Relaxed structures: ReBiO4

In ReBiO4, every Re atom was replaced by Mn, Sb or Ta. Each began in the structure of ReBiO4, and the atoms and the lattice relaxed within its symmetry.

ReBiO4 (Cmcm), relaxed in rSCAN (VASP):
{"group": "Cmcm", "cell": {"a": 3.85, "b": 15.039, "c": 5.526}, "sites": [["Bi", "4c", 0, 0.3106, 0.25], ["O", "4a", 0, 0, 0], ["O", "4c", 0, 0.4093, 0.75], ["O", "8f", 0, 0.1873, 0.0157], ["Re", "4c", 0, 0.0833, 0.25]]}

ReBiO4 (Cmcm), relaxed in PBEsol (CP2K):
{"group": "Cmcm", "cell": {"a": 3.835, "b": 14.979, "c": 5.561}, "sites": [["Bi", "4c", 0, 0.3156, 0.25], ["O", "4a", 0, 0, 0], ["O", "4c", 0, 0.4113, 0.75], ["O", "8f", 0, 0.1849, 0.0183], ["Re", "4c", 0, 0.0825, 0.25]]}

MnBiO4 (Cmcm), unstable to distortion according to a learned potential, relaxed in LDA (VASP):
{"group": "Cmcm", "cell": {"a": 3.672, "b": 13.739, "c": 5.319}, "sites": [["Bi", "4c", 0, 0.3243, 0.25], ["Mn", "4c", 0, 0.0801, 0.25], ["O", "4a", 0, 0, 0], ["O", "4c", 0, 0.4117, 0.75], ["O", "8f", 0, 0.1844, 0.0213]]}

MnBiO4 (Cmcm), unstable to distortion according to a learned potential, relaxed in rSCAN (VASP):
{"group": "Cmcm", "cell": {"a": 3.712, "b": 13.941, "c": 5.371}, "sites": [["Bi", "4c", 0, 0.3212, 0.25], ["Mn", "4c", 0, 0.0798, 0.25], ["O", "4a", 0, 0, 0], ["O", "4c", 0, 0.4119, 0.75], ["O", "8f", 0, 0.1843, 0.0206]]}

MnBiO4 (Cmcm), unstable to distortion according to a learned potential, relaxed in PBEsol (CP2K):
{"group": "Cmcm", "cell": {"a": 3.724, "b": 13.977, "c": 5.42}, "sites": [["Bi", "4c", 0, 0.3255, 0.25], ["Mn", "4c", 0, 0.0794, 0.25], ["O", "4a", 0, 0, 0], ["O", "4c", 0, 0.4133, 0.75], ["O", "8f", 0, 0.1831, 0.0221]]}

SbBiO4 (Cmcm), unstable to distortion according to a learned potential, relaxed in rSCAN (VASP):
{"group": "Cmcm", "cell": {"a": 3.929, "b": 14.956, "c": 5.537}, "sites": [["Bi", "4c", 0, 0.3132, 0.25], ["O", "4a", 0, 0, 0], ["O", "4c", 0, 0.3965, 0.75], ["O", "8f", 0, 0.1891, 0.0115], ["Sb", "4c", 0, 0.0877, 0.25]]}

SbBiO4 (Cmcm), unstable to distortion according to a learned potential, relaxed in PBEsol (CP2K):
{"group": "Cmcm", "cell": {"a": 4.03, "b": 15.363, "c": 5.604}, "sites": [["Bi", "4c", 0, 0.3138, 0.25], ["O", "4a", 0, 0, 0], ["O", "4c", 0, 0.3878, 0.75], ["O", "8f", 0, 0.1902, 0.0064], ["Sb", "4c", 0, 0.0891, 0.25]]}

TaBiO4 (Cmcm), relaxed in LDA (VASP):
{"group": "Cmcm", "cell": {"a": 3.9, "b": 15.205, "c": 5.563}, "sites": [["Bi", "4c", 0, 0.3069, 0.25], ["O", "4a", 0, 0, 0], ["O", "4c", 0, 0.4023, 0.75], ["O", "8f", 0, 0.1885, 0.0089], ["Ta", "4c", 0, 0.086, 0.25]]}

TaBiO4 (Cmcm), relaxed in rSCAN (VASP):
{"group": "Cmcm", "cell": {"a": 3.919, "b": 15.327, "c": 5.616}, "sites": [["Bi", "4c", 0, 0.3058, 0.25], ["O", "4a", 0, 0, 0], ["O", "4c", 0, 0.4037, 0.75], ["O", "8f", 0, 0.1881, 0.011], ["Ta", "4c", 0, 0.0851, 0.25]]}

TaBiO4 (Cmcm), relaxed in PBEsol (CP2K):
{"group": "Cmcm", "cell": {"a": 3.915, "b": 15.223, "c": 5.649}, "sites": [["Bi", "4c", 0, 0.3104, 0.25], ["O", "4a", 0, 0, 0], ["O", "4c", 0, 0.4057, 0.75], ["O", "8f", 0, 0.1865, 0.0115], ["Ta", "4c", 0, 0.0847, 0.25]]}

SbBiO4 (Cmcm), held on the lattice of ReBiO4, relaxed in LDA (VASP):
{"group": "Cmcm", "cell": {"a": 3.831, "b": 14.965, "c": 5.468}, "sites": [["Bi", "4c", 0, 0.3146, 0.25], ["O", "4a", 0, 0, 0], ["O", "4c", 0, 0.3928, 0.75], ["O", "8f", 0, 0.1902, 0.0099], ["Sb", "4c", 0, 0.0886, 0.25]]}

SbBiO4 (Cmcm), held on the lattice of ReBiO4, relaxed in rSCAN (VASP):
{"group": "Cmcm", "cell": {"a": 3.851, "b": 15.039, "c": 5.526}, "sites": [["Bi", "4c", 0, 0.313, 0.25], ["O", "4a", 0, 0, 0], ["O", "4c", 0, 0.3964, 0.75], ["O", "8f", 0, 0.1888, 0.0126], ["Sb", "4c", 0, 0.0873, 0.25]]}

SbBiO4 (Cmcm), held on the lattice of ReBiO4, relaxed in PBEsol (CP2K):
{"group": "Cmcm", "cell": {"a": 3.835, "b": 14.979, "c": 5.561}, "sites": [["Bi", "4c", 0, 0.319, 0.25], ["O", "4a", 0, 0, 0], ["O", "4c", 0, 0.3861, 0.75], ["O", "8f", 0, 0.1914, 0.0062], ["Sb", "4c", 0, 0.0898, 0.25]]}
